Relaxed structures: RuPtAl4

Films of RuPtAl4 with (11-20) faces were cut to different thicknesses. Each has the bulk's composition, and bare surfaces. Indices refer to the conventional cell of the ordered crystal (R-3m). On the cubic axes of the simpler crystal in which Ru and Pt aren't told apart, (11-20) is of the type {110}. The in-plane lattice was held at the bulk's, and all atoms relaxed.

The (11-20) surface of RuPtAl4 (R-3m), 4.1 Å film, relaxed in r2SCAN (VASP):
12
Lattice="7.2277 0.0017 0 -2.3703 6.7634 0 0 0 15.067" pbc="T T F"
Ru -1.185 3.382 6.471
Pt 3.614 0.001 6.59
Al 3.738 2.488 6.589
Al 1.119 4.277 6.589
Al 5.983 0.889 6.732
Al -1.126 5.876 6.732
Al 0.059 2.494 8.336
Al 4.798 4.271 8.336
Al 2.304 0.895 8.478
Pt 2.429 3.383 8.477
Al 2.553 5.87 8.478
Ru 0 0 8.596

The (11-20) surface of RuPtAl4 (R-3m), 4.1 Å film, relaxed in PBEsol (GPAW):
12
Lattice="7.2291 0.0017 0 -2.3708 6.7647 0 0 0 15.067" pbc="T T F"
Ru -1.185 3.382 6.513
Pt 3.615 0.001 6.572
Al 3.723 2.507 6.568
Al 1.135 4.259 6.568
Al 5.988 0.892 6.687
Al -1.13 5.874 6.687
Al 0.055 2.492 8.38
Al 4.803 4.275 8.38
Al 2.32 0.877 8.499
Pt 2.429 3.383 8.495
Al 2.538 5.89 8.499
Ru 0 0 8.554

The (11-20) surface of RuPtAl4 (R-3m), 6.2 Å film, relaxed in r2SCAN (VASP):
18
Lattice="7.2277 0.0017 0 -2.3703 6.7634 0 0 0 17.1341" pbc="T T F"
Ru -1.185 3.382 6.419
Pt 3.614 0.001 6.551
Al 5.987 0.926 6.673
Al 3.773 2.5 6.666
Al 1.084 4.265 6.666
Al -1.13 5.839 6.673
Ru 0 0 8.567
Al 2.373 0.833 8.567
Al -0.137 2.593 8.567
Pt 2.429 3.383 8.567
Al 4.994 4.172 8.567
Al 2.484 5.932 8.567
Al 5.987 0.926 10.461
Al 3.773 2.5 10.468
Al 1.084 4.265 10.468
Al -1.13 5.839 10.461
Pt 3.614 0.001 10.583
Ru -1.185 3.382 10.715

The (11-20) surface of RuPtAl4 (R-3m), 6.2 Å film, relaxed in PBEsol (GPAW):
18
Lattice="7.2291 0.0017 0 -2.3708 6.7647 0 0 0 17.1341" pbc="T T F"
Ru -1.185 3.382 6.428
Pt 3.615 0.001 6.547
Al 3.761 2.509 6.638
Al 1.098 4.257 6.638
Al 5.994 0.921 6.657
Al -1.136 5.846 6.657
Ru 0 0 8.567
Al 2.374 0.833 8.567
Al -0.133 2.593 8.567
Pt 2.429 3.383 8.567
Al 4.991 4.173 8.567
Al 2.484 5.933 8.567
Al 5.994 0.921 10.477
Al 3.761 2.509 10.496
Al 1.098 4.257 10.496
Al -1.136 5.846 10.477
Pt 3.615 0.001 10.588
Ru -1.185 3.382 10.706

The (11-20) surface of RuPtAl4 (R-3m), 8.3 Å film, relaxed in r2SCAN (VASP):
24
Lattice="7.2277 0.0017 0 -2.3703 6.7634 0 0 0 19.2011" pbc="T T F"
Ru -1.185 3.382 6.459
Pt 3.614 0.001 6.595
Al 5.977 0.919 6.591
Al 3.767 2.501 6.632
Al 1.091 4.264 6.632
Al -1.12 5.846 6.591
Ru 0 0 8.46
Pt 2.429 3.383 8.515
Al 2.361 0.815 8.614
Al -0.119 2.554 8.568
Al 4.976 4.211 8.568
Al 2.496 5.95 8.614
Al 6.162 0.829 10.633
Al 3.681 2.568 10.587
Al 1.176 4.197 10.587
Al -1.304 5.936 10.633
Pt 3.614 0.001 10.686
Ru -1.185 3.382 10.741
Al 2.276 0.883 12.569
Al 0.065 2.465 12.611
Pt 2.429 3.383 12.606
Al 4.792 4.3 12.611
Al 2.581 5.883 12.569
Ru 0 0 12.742

The (11-20) surface of RuPtAl4 (R-3m), 8.3 Å film, relaxed in PBEsol (GPAW):
24
Lattice="7.2291 0.0017 0 -2.3708 6.7647 0 0 0 19.2011" pbc="T T F"
Ru -1.185 3.382 6.484
Pt 3.615 0.001 6.582
Al 5.983 0.917 6.569
Al 3.755 2.513 6.606
Al 1.104 4.254 6.606
Al -1.125 5.849 6.569
Ru 0 0 8.453
Pt 2.429 3.383 8.523
Al 2.361 0.815 8.606
Al -0.114 2.552 8.58
Al 4.973 4.215 8.58
Al 2.498 5.952 8.606
Al 6.158 0.832 10.621
Al 3.683 2.569 10.595
Al 1.175 4.197 10.595
Al -1.3 5.934 10.621
Pt 3.615 0.001 10.678
Ru -1.185 3.382 10.748
Al 2.289 0.872 12.595
Al 0.061 2.467 12.633
Pt 2.429 3.383 12.619
Al 4.798 4.3 12.633
Al 2.569 5.895 12.595
Ru 0 0 12.717
